Relaxed structures: Na2BiInTe4

In Na2BiInTe4, every Bi atom was replaced by As, Sb or La. Each began in the structure of Na2BiInTe4, and the atoms and the lattice relaxed within its symmetry.

Na2AsInTe4 (P2/m), relaxed in PBEsol:
{"group": "P2/m", "cell": {"a": 7.197, "b": 4.224, "c": 7.944, "beta": 107.97}, "sites": [["As", "1f", 0, 0.5, 0.5], ["In", "1g", 0.5, 0, 0.5], ["Na", "1a", 0, 0, 0], ["Na", "1e", 0.5, 0.5, 0], ["Te", "2m", 0.2304, 0, 0.7164], ["Te", "2n", 0.2539, 0.5, 0.28]]}

Na2SbInTe4 (P2/m), relaxed in PBEsol:
{"group": "P2/m", "cell": {"a": 7.4, "b": 4.312, "c": 7.972, "beta": 108.23}, "sites": [["In", "1g", 0.5, 0, 0.5], ["Na", "1a", 0, 0, 0], ["Na", "1e", 0.5, 0.5, 0], ["Sb", "1f", 0, 0.5, 0.5], ["Te", "2m", 0.2481, 0, 0.7296], ["Te", "2n", 0.2652, 0.5, 0.2755]]}

Na2LaInTe4 (P2/m), relaxed in PBEsol:
{"group": "P2/m", "cell": {"a": 7.705, "b": 4.403, "c": 7.923, "beta": 108.92}, "sites": [["In", "1g", 0.5, 0, 0.5], ["La", "1f", 0, 0.5, 0.5], ["Na", "1a", 0, 0, 0], ["Na", "1e", 0.5, 0.5, 0], ["Te", "2m", 0.2537, 0, 0.7452], ["Te", "2n", 0.28, 0.5, 0.2746]]}
